Relaxed structures: Y2CuSe

One point defect at a time was put into Y2CuSe: Cu vacancy; Cu-on-Y antisite. The perfect cell has 28 atoms. Its lattice was held, and the atoms relaxed.

Y2CuSe (R-3m), relaxed in r2SCAN+SOC:
{"group": "R-3m", "cell": {"a": 3.94, "c": 21.244}, "sites": [["Cu", "3a", 0, 0, 0], ["Se", "3b", 0, 0, 0.5], ["Y", "6c", 0, 0, 0.2525]]}

A neutral Cu vacancy in Y2CuSe (R-3m), 28-atom cell, relaxed in r2SCAN:
{"group": "R-3", "cell": {"a": 10.423, "c": 21.246}, "sites": [["Cu", "18f", 0.0453, 0.231, 0.6669], ["Se", "3b", 0, 0, 0.5], ["Se", "18f", 0.0465, 0.2363, 0.1644], ["Y", "6c", 0, 0, 0.2487], ["Y", "18f", 0.0474, 0.239, 0.4145], ["Y", "18f", 0.0476, 0.243, 0.9221]]}

A neutral Cu vacancy in Y2CuSe (R-3m), 28-atom cell, relaxed in PBEsol:
{"group": "R-3", "cell": {"a": 10.332, "c": 20.778}, "sites": [["Cu", "18f", 0.0467, 0.2308, 0.6672], ["Se", "3b", 0, 0, 0.5], ["Se", "18f", 0.0457, 0.2372, 0.1647], ["Y", "6c", 0, 0, 0.2471], ["Y", "18f", 0.0466, 0.24, 0.921], ["Y", "18f", 0.0489, 0.2399, 0.4155]]}

A neutral Cu vacancy in Y2CuSe (R-3m), 28-atom cell, relaxed in r2SCAN+SOC:
{"group": "R-3", "cell": {"a": 10.423, "c": 21.244}, "sites": [["Cu", "18f", 0.0453, 0.8141, 0.6669], ["Se", "3b", 0, 0, 0.5], ["Se", "18f", 0.0464, 0.8102, 0.1644], ["Y", "6c", 0, 0, 0.2489], ["Y", "18f", 0.0473, 0.8084, 0.4145], ["Y", "18f", 0.0476, 0.8046, 0.9221]]}

A neutral Cu-on-Y antisite in Y2CuSe (R-3m), 28-atom cell, relaxed in r2SCAN:
{"group": "R3", "cell": {"a": 10.423, "c": 21.246}, "sites": [["Cu", "3a", 0, 0, 0.2846], ["Cu", "3a", 0, 0, 0.5159], ["Cu", "9b", 0.0471, 0.2352, 0.9543], ["Cu", "9b", 0.1523, 0.1208, 0.6112], ["Se", "3a", 0, 0, 0.7917], ["Se", "9b", 0.0445, 0.2321, 0.4509], ["Se", "9b", 0.1395, 0.7112, 0.7891], ["Y", "3a", 0, 0, 0.0369], ["Y", "9b", 0.0496, 0.2405, 0.7041], ["Y", "9b", 0.0526, 0.2487, 0.2092], ["Y", "9b", 0.1346, 0.7067, 0.0293], ["Y", "9b", 0.1401, 0.7216, 0.5423]]}

A neutral Cu-on-Y antisite in Y2CuSe (R-3m), 28-atom cell, relaxed in PBEsol:
{"group": "R3", "cell": {"a": 10.332, "c": 20.778}, "sites": [["Cu", "3a", 0, 0, 0.2853], ["Cu", "3a", 0, 0, 0.5126], ["Cu", "9b", 0.0477, 0.2334, 0.9546], ["Cu", "9b", 0.1536, 0.1218, 0.6099], ["Se", "3a", 0, 0, 0.7918], ["Se", "9b", 0.0424, 0.2299, 0.4511], ["Se", "9b", 0.1409, 0.7124, 0.7898], ["Y", "3a", 0, 0, 0.0391], ["Y", "9b", 0.0497, 0.24, 0.7048], ["Y", "9b", 0.0535, 0.249, 0.2087], ["Y", "9b", 0.1313, 0.7048, 0.0304], ["Y", "9b", 0.1393, 0.7225, 0.541]]}

A neutral Cu-on-Y antisite in Y2CuSe (R-3m), 28-atom cell, relaxed in r2SCAN+SOC:
{"group": "R3", "cell": {"a": 10.423, "c": 21.244}, "sites": [["Cu", "3a", 0, 0, 0.4841], ["Cu", "3a", 0, 0, 0.7154], ["Cu", "9b", 0.0315, 0.8792, 0.3889], ["Cu", "9b", 0.1453, 0.4315, 0.7123], ["Se", "3a", 0, 0, 0.2084], ["Se", "9b", 0.0445, 0.8062, 0.8775], ["Se", "9b", 0.1458, 0.4346, 0.2158], ["Y", "3a", 0, 0, 0.9631], ["Y", "9b", 0.0401, 0.8012, 0.6374], ["Y", "9b", 0.055, 0.8068, 0.1244], ["Y", "9b", 0.1371, 0.418, 0.4575], ["Y", "9b", 0.1424, 0.4261, 0.9626]]}
